Relaxed structures: Cd2Zn6S5Se3

One point defect at a time was put into Cd2Zn6S5Se3: Se-on-S antisite (site 2 of 5); S vacancy (site 3 of 5); S vacancy (site 5 of 5). The perfect cell has 48 atoms. Its lattice was held, and the atoms relaxed.

Cd2Zn6S5Se3 (P3m1), relaxed in HSE06:
{"group": "P3m1", "cell": {"a": 3.974, "c": 26.262}, "sites": [["Cd", "1a", 0, 0, 0.489], ["Cd", "1c", "2/3", "1/3", 0.6346], ["S", "1a", 0, 0, 0.0912], ["S", "1b", "1/3", "2/3", 0.4513], ["S", "1b", "1/3", "2/3", 0.8576], ["S", "1c", "2/3", "1/3", 0.3349], ["S", "1c", "2/3", "1/3", 0.9744], ["Se", "1a", 0, 0, 0.5893], ["Se", "1b", "1/3", "2/3", 0.2123], ["Se", "1c", "2/3", "1/3", 0.7348], ["Zn", "1a", 0, 0, 0.0018], ["Zn", "1b", "1/3", "2/3", 0.1185], ["Zn", "1b", "1/3", "2/3", 0.3621], ["Zn", "1b", "1/3", "2/3", 0.7682], ["Zn", "1c", "2/3", "1/3", 0.2455], ["Zn", "1c", "2/3", "1/3", 0.8849]]}

A neutral Se-on-S antisite (site 2 of 5) in Cd2Zn6S5Se3 (P3m1), 48-atom cell, relaxed in HSE06:
{"group": "P31m", "cell": {"a": 6.884, "c": 26.262}, "sites": [["Cd", "1a", 0, 0, 0.3645], ["Cd", "2b", "1/3", "2/3", 0.365], ["Cd", "3c", 0, 0.6681, 0.51], ["S", "1a", 0, 0, 0.0261], ["S", "2b", "1/3", "2/3", 0.026], ["S", "2b", "1/3", "2/3", 0.6653], ["S", "3c", 0, 0.3335, 0.1424], ["S", "3c", 0, 0.3353, 0.5476], ["S", "3c", 0, 0.6673, 0.9095], ["Se", "1a", 0, 0, 0.2646], ["Se", "1a", 0, 0, 0.665], ["Se", "2b", "1/3", "2/3", 0.265], ["Se", "3c", 0, 0.3354, 0.7888], ["Se", "3c", 0, 0.6674, 0.4099], ["Zn", "1a", 0, 0, 0.1154], ["Zn", "1a", 0, 0, 0.7579], ["Zn", "2b", "1/3", "2/3", 0.1152], ["Zn", "2b", "1/3", "2/3", 0.7549], ["Zn", "3c", 0, 0.3337, 0.2316], ["Zn", "3c", 0, 0.3345, 0.8825], ["Zn", "3c", 0, 0.3444, 0.6365], ["Zn", "3c", 0, 0.6669, 0.9988]]}

A neutral Se-on-S antisite (site 2 of 5) in Cd2Zn6S5Se3 (P3m1), 48-atom cell, relaxed in PBEsol:
{"group": "P31m", "cell": {"a": 6.796, "c": 25.982}, "sites": [["Cd", "1a", 0, 0, 0.3637], ["Cd", "2b", "1/3", "2/3", 0.3642], ["Cd", "3c", 0, 0.6682, 0.5101], ["S", "1a", 0, 0, 0.0258], ["S", "2b", "1/3", "2/3", 0.0256], ["S", "2b", "1/3", "2/3", 0.6658], ["S", "3c", 0, 0.3335, 0.1417], ["S", "3c", 0, 0.3354, 0.5485], ["S", "3c", 0, 0.6674, 0.9096], ["Se", "1a", 0, 0, 0.2639], ["Se", "1a", 0, 0, 0.6654], ["Se", "2b", "1/3", "2/3", 0.2643], ["Se", "3c", 0, 0.3355, 0.7893], ["Se", "3c", 0, 0.6674, 0.4101], ["Zn", "1a", 0, 0, 0.115], ["Zn", "1a", 0, 0, 0.7584], ["Zn", "2b", "1/3", "2/3", 0.1148], ["Zn", "2b", "1/3", "2/3", 0.7552], ["Zn", "3c", 0, 0.3337, 0.2308], ["Zn", "3c", 0, 0.3345, 0.8829], ["Zn", "3c", 0, 0.345, 0.6372], ["Zn", "3c", 0, 0.6669, 0.9988]]}

A neutral Se-on-S antisite (site 2 of 5) in Cd2Zn6S5Se3 (P3m1), 48-atom cell, relaxed in r2SCAN:
{"group": "P31m", "cell": {"a": 6.842, "c": 26.167}, "sites": [["Cd", "1a", 0, 0, 0.3636], ["Cd", "2b", "1/3", "2/3", 0.3641], ["Cd", "3c", 0, 0.6683, 0.5102], ["S", "1a", 0, 0, 0.0257], ["S", "2b", "1/3", "2/3", 0.0256], ["S", "2b", "1/3", "2/3", 0.6662], ["S", "3c", 0, 0.3335, 0.1417], ["S", "3c", 0, 0.3354, 0.5488], ["S", "3c", 0, 0.6674, 0.9096], ["Se", "1a", 0, 0, 0.2636], ["Se", "1a", 0, 0, 0.6658], ["Se", "2b", "1/3", "2/3", 0.264], ["Se", "3c", 0, 0.3354, 0.7893], ["Se", "3c", 0, 0.6673, 0.4101], ["Zn", "1a", 0, 0, 0.1147], ["Zn", "1a", 0, 0, 0.7585], ["Zn", "2b", "1/3", "2/3", 0.1146], ["Zn", "2b", "1/3", "2/3", 0.7554], ["Zn", "3c", 0, 0.3337, 0.2306], ["Zn", "3c", 0, 0.3345, 0.8827], ["Zn", "3c", 0, 0.3447, 0.6374], ["Zn", "3c", 0, 0.6669, 0.9986]]}

A neutral S vacancy (site 3 of 5) in Cd2Zn6S5Se3 (P3m1), 48-atom cell, relaxed in HSE06:
{"group": "P31m", "cell": {"a": 6.884, "c": 26.262}, "sites": [["Cd", "3c", 0, 0.3338, 0.5084], ["Cd", "3c", 0, 0.6742, 0.3613], ["S", "1a", 0, 0, 0.5472], ["S", "2b", "1/3", "2/3", 0.1448], ["S", "2b", "1/3", "2/3", 0.5476], ["S", "3c", 0, 0.3341, 0.9122], ["S", "3c", 0, 0.6669, 0.6655], ["S", "3c", 0, 0.6711, 0.0306], ["Se", "1a", 0, 0, 0.7897], ["Se", "2b", "1/3", "2/3", 0.7893], ["Se", "3c", 0, 0.3386, 0.4076], ["Se", "3c", 0, 0.6842, 0.2604], ["Zn", "1a", 0, 0, 0.2051], ["Zn", "1a", 0, 0, 0.6367], ["Zn", "1a", 0, 0, 0.8839], ["Zn", "2b", "1/3", "2/3", 0.2354], ["Zn", "2b", "1/3", "2/3", 0.637], ["Zn", "2b", "1/3", "2/3", 0.8834], ["Zn", "3c", 0, 0.3348, 0.0019], ["Zn", "3c", 0, 0.667, 0.755], ["Zn", "3c", 0, 0.6677, 0.1202]]}

A neutral S vacancy (site 3 of 5) in Cd2Zn6S5Se3 (P3m1), 48-atom cell, relaxed in PBEsol:
{"group": "P31m", "cell": {"a": 6.796, "c": 25.982}, "sites": [["Cd", "3c", 0, 0.3339, 0.5081], ["Cd", "3c", 0, 0.678, 0.3597], ["S", "1a", 0, 0, 0.5477], ["S", "2b", "1/3", "2/3", 0.1445], ["S", "2b", "1/3", "2/3", 0.5482], ["S", "3c", 0, 0.3344, 0.9128], ["S", "3c", 0, 0.667, 0.6659], ["S", "3c", 0, 0.6717, 0.0311], ["Se", "1a", 0, 0, 0.7905], ["Se", "2b", "1/3", "2/3", 0.79], ["Se", "3c", 0, 0.3415, 0.4072], ["Se", "3c", 0, 0.6885, 0.2586], ["Zn", "1a", 0, 0, 0.2007], ["Zn", "1a", 0, 0, 0.6372], ["Zn", "1a", 0, 0, 0.8849], ["Zn", "2b", "1/3", "2/3", 0.2348], ["Zn", "2b", "1/3", "2/3", 0.6376], ["Zn", "2b", "1/3", "2/3", 0.8842], ["Zn", "3c", 0, 0.3354, 0.0026], ["Zn", "3c", 0, 0.6671, 0.7555], ["Zn", "3c", 0, 0.673, 0.121]]}

A neutral S vacancy (site 3 of 5) in Cd2Zn6S5Se3 (P3m1), 48-atom cell, relaxed in r2SCAN:
{"group": "P31m", "cell": {"a": 6.842, "c": 26.167}, "sites": [["Cd", "3c", 0, 0.3338, 0.5084], ["Cd", "3c", 0, 0.6752, 0.3599], ["S", "1a", 0, 0, 0.5484], ["S", "2b", "1/3", "2/3", 0.1442], ["S", "2b", "1/3", "2/3", 0.5488], ["S", "3c", 0, 0.3343, 0.9126], ["S", "3c", 0, 0.6669, 0.6663], ["S", "3c", 0, 0.6716, 0.0307], ["Se", "1a", 0, 0, 0.7904], ["Se", "2b", "1/3", "2/3", 0.79], ["Se", "3c", 0, 0.3394, 0.4075], ["Se", "3c", 0, 0.6859, 0.2588], ["Zn", "1a", 0, 0, 0.2016], ["Zn", "1a", 0, 0, 0.6375], ["Zn", "1a", 0, 0, 0.8845], ["Zn", "2b", "1/3", "2/3", 0.2346], ["Zn", "2b", "1/3", "2/3", 0.6378], ["Zn", "2b", "1/3", "2/3", 0.8839], ["Zn", "3c", 0, 0.3351, 0.0021], ["Zn", "3c", 0, 0.667, 0.7557], ["Zn", "3c", 0, 0.6702, 0.1202]]}

A neutral S vacancy (site 5 of 5) in Cd2Zn6S5Se3 (P3m1), 48-atom cell, relaxed in HSE06:
47
Lattice="5.9614 -3.4418 0 5.9614 3.4418 0 0 0 26.2619" pbc="T T T"
Zn 5.963 -3.102 0.457
S 3.999 -0.056 2.347
S 7.924 -0.054 2.347
Zn 5.963 -1.772 2.649
Zn 3.505 1.974 3.248
Zn 8.414 1.977 3.248
Se 5.96 -1.35 5.338
Se 3.977 2.169 5.589
Se 7.944 2.169 5.589
Zn 5.96 0.89 6.339
Zn 1.926 1.058 6.434
Zn 9.995 1.058 6.433
S 5.96 1.021 8.707
S 1.974 1.045 8.767
S 9.946 1.045 8.766
Zn 5.96 -1.241 9.509
Zn 3.984 2.181 9.473
Zn 7.937 2.181 9.472
S 5.96 -1.209 11.843
S 3.978 2.224 11.815
S 7.942 2.223 11.815
Cd 3.963 -0.066 12.839
Cd 7.958 -0.066 12.839
Cd 5.96 3.373 12.839
Se 5.961 -3.388 15.47
Se 3.966 0.047 15.471
Se 7.957 0.046 15.471
Cd 3.976 -2.24 16.686
Cd 7.946 -2.24 16.686
Cd 5.961 1.199 16.659
Se 3.978 -2.166 19.317
Se 7.945 -2.166 19.317
Se 5.962 1.274 19.291
Zn 1.98 -1.021 20.202
Zn 5.962 -1.001 20.217
Zn 9.944 -1.021 20.202
S 1.984 -0.992 22.546
S 9.94 -0.992 22.545
S 5.962 -0.951 22.562
Zn 3.991 -2.139 23.259
Zn 7.933 -2.139 23.259
Zn 5.962 1.358 23.362
S 3.98 -2.113 25.595
S 7.944 -2.113 25.595
S 5.961 1.412 25.735
Zn 3.955 0.178 26.24
Zn 7.968 0.178 26.24

A neutral S vacancy (site 5 of 5) in Cd2Zn6S5Se3 (P3m1), 48-atom cell, relaxed in PBEsol:
47
Lattice="5.8854 -3.3979 0 5.8854 3.3979 0 0 0 25.982" pbc="T T T"
Zn 5.887 -3.083 0.481
S 3.977 -0.066 2.319
S 7.793 -0.066 2.318
Zn 5.885 -1.764 2.624
Zn 3.479 1.962 3.189
Zn 8.289 1.963 3.189
Se 5.882 -1.328 5.244
Se 3.928 2.151 5.514
Se 7.834 2.151 5.513
Zn 5.881 0.881 6.255
Zn 1.899 1.056 6.343
Zn 9.863 1.056 6.343
S 5.881 1.014 8.593
S 1.945 1.041 8.652
S 9.816 1.041 8.651
Zn 3.929 2.161 9.343
Zn 7.832 2.161 9.344
Zn 5.881 -1.219 9.386
S 5.881 -1.188 11.691
S 3.925 2.201 11.657
S 7.837 2.201 11.657
Cd 3.907 -0.059 12.695
Cd 7.855 -0.06 12.695
Cd 5.881 3.334 12.695
Se 5.888 -3.338 15.298
Se 3.916 0.051 15.298
Se 7.86 0.05 15.298
Cd 3.929 -2.207 16.532
Cd 7.847 -2.207 16.532
Cd 5.888 1.188 16.5
Se 3.932 -2.143 19.135
Se 7.846 -2.143 19.136
Se 5.889 1.253 19.106
Zn 1.958 -1.015 20.013
Zn 5.889 -0.992 20.03
Zn 9.82 -1.015 20.013
S 1.963 -0.989 22.33
S 9.814 -0.989 22.33
S 5.889 -0.944 22.35
Zn 3.944 -2.122 23.033
Zn 7.833 -2.122 23.033
Zn 5.888 1.334 23.133
S 3.94 -2.101 25.344
S 7.834 -2.101 25.343
S 5.887 1.399 25.478
Zn 3.909 0.169 25.968
Zn 7.866 0.169 25.968

A neutral S vacancy (site 5 of 5) in Cd2Zn6S5Se3 (P3m1), 48-atom cell, relaxed in r2SCAN:
47
Lattice="5.9252 -3.4209 0 5.9252 3.4209 0 0 0 26.1671" pbc="T T T"
Zn 5.926 -3.082 0.497
S 3.983 -0.059 2.334
S 7.867 -0.059 2.334
Zn 5.926 -1.765 2.641
Zn 3.49 1.966 3.221
Zn 8.359 1.967 3.221
Se 5.924 -1.343 5.295
Se 3.955 2.157 5.549
Se 7.893 2.157 5.549
Zn 5.924 0.884 6.297
Zn 1.915 1.052 6.388
Zn 9.933 1.052 6.388
S 5.924 1.012 8.648
S 1.962 1.038 8.706
S 9.886 1.038 8.706
Zn 5.923 -1.236 9.449
Zn 3.959 2.166 9.409
Zn 7.888 2.166 9.409
S 3.954 2.205 11.734
S 7.893 2.205 11.734
S 5.924 -1.207 11.765
Cd 3.937 -0.071 12.785
Cd 7.91 -0.071 12.785
Cd 5.924 3.346 12.786
Se 5.925 -3.36 15.408
Se 3.941 0.052 15.409
Se 7.91 0.052 15.409
Cd 5.926 1.197 16.622
Cd 3.953 -2.221 16.651
Cd 7.898 -2.221 16.652
Se 5.926 1.27 19.25
Se 3.955 -2.149 19.277
Se 7.897 -2.149 19.278
Zn 1.968 -1.013 20.159
Zn 5.926 -0.99 20.175
Zn 9.884 -1.013 20.159
S 1.973 -0.988 22.487
S 9.879 -0.987 22.487
S 5.926 -0.943 22.505
Zn 3.969 -2.128 23.198
Zn 7.883 -2.128 23.198
Zn 5.926 1.352 23.302
S 3.961 -2.105 25.518
S 7.891 -2.105 25.518
S 5.926 1.41 25.658
Zn 3.933 0.176 26.15
Zn 7.919 0.176 26.149
